Relaxed structures: Ag3SnP7

Films of Ag3SnP7 with (010) faces were cut to different thicknesses. Each has the bulk's composition, and bare surfaces. The in-plane lattice was held at the bulk's, and all atoms relaxed.

Ag3SnP7 (P21/m), relaxed in PBEsol (VASP):
{"group": "P2_1/m", "cell": {"a": 6.326, "b": 11.002, "c": 6.48, "beta": 108.4}, "sites": [["Ag", "2e", 0.0735, 0.25, 0.3238], ["Ag", "4f", 0.3086, 0.6031, 0.6854], ["P", "2e", 0.268, 0.25, 0.7203], ["P", "4f", 0.167, 0.0789, 0.8395], ["P", "4f", 0.198, 0.5901, 0.2878], ["P", "4f", 0.2808, 0.0908, 0.1961], ["Sn", "2e", 0.3087, 0.75, 0.0432]]}

The (010) surface of Ag3SnP7 (P21/m), 5.5 Å film, relaxed in PBEsol (VASP):
11
Lattice="6.4809 -0.0001 0 -1.997 6.002 0 0 0 16.7635" pbc="T T F"
P 1.275 0.956 6.225
P -0.501 4.817 6.59
Ag 3.272 2.066 6.935
P 3.979 4.319 7.272
Ag 4.508 0.072 8.382
Sn 0.195 1.771 8.382
P 0.67 4.352 8.382
P 3.979 4.319 9.492
Ag 3.272 2.066 9.828
P -0.501 4.817 10.173
P 1.275 0.956 10.539

The (010) surface of Ag3SnP7 (P21/m), 11.0 Å film, relaxed in PBEsol (VASP):
22
Lattice="6.4809 -0.0001 0 -1.997 6.002 0 0 0 22.2638" pbc="T T F"
P 3.633 4.212 6.22
P 1.221 1.279 6.44
P -1.282 5.279 6.986
Ag 3.428 1.984 7.261
Sn -0.42 1.93 8.286
P 0.274 4.452 8.319
Ag 2.531 5.468 8.269
P 1.402 1.28 10.126
Ag 3.825 1.813 10.086
P 3.793 4.317 10.1
P -0.616 5.072 10.256
P 5.1 0.93 12.008
P 3.082 4.722 12.138
P 0.691 1.685 12.163
Ag 0.659 4.189 12.178
P 4.209 1.55 13.945
Ag 1.952 0.534 13.995
Sn 4.904 4.072 13.978
Ag 1.055 4.018 15.003
P 5.766 0.723 15.277
P 3.263 4.723 15.823
P 0.851 1.79 16.044

The (010) surface of Ag3SnP7 (P21/m), 16.5 Å film, relaxed in PBEsol (VASP):
33
Lattice="6.4809 -0.0001 0 -1.997 6.002 0 0 0 27.7642" pbc="T T F"
P 3.717 4.186 6.268
P 1.313 1.239 6.426
P -1.171 5.241 6.99
Ag 3.514 1.945 7.269
Sn -0.32 1.885 8.278
P 0.371 4.408 8.33
Ag 2.609 5.453 8.297
P 1.52 1.224 10.102
Ag 3.925 1.8 10.094
P 3.891 4.293 10.109
P -0.506 5.025 10.272
P 5.221 0.963 12.014
P 0.814 1.664 12.132
P 3.128 4.767 12.105
Ag 0.757 4.13 12.274
Ag 2.042 0.41 13.882
P 4.222 1.569 13.882
Sn 4.919 4.11 13.882
Ag 0.757 4.13 15.49
P 0.814 1.664 15.632
P 3.128 4.767 15.659
P 5.221 0.963 15.75
P -0.506 5.025 17.492
P 1.52 1.224 17.662
Ag 3.925 1.8 17.67
P 3.891 4.293 17.655
P 0.371 4.408 19.434
Sn -0.32 1.885 19.486
Ag 2.609 5.453 19.467
Ag 3.514 1.945 20.495
P -1.171 5.241 20.775
P 1.313 1.239 21.338
P 3.717 4.186 21.496
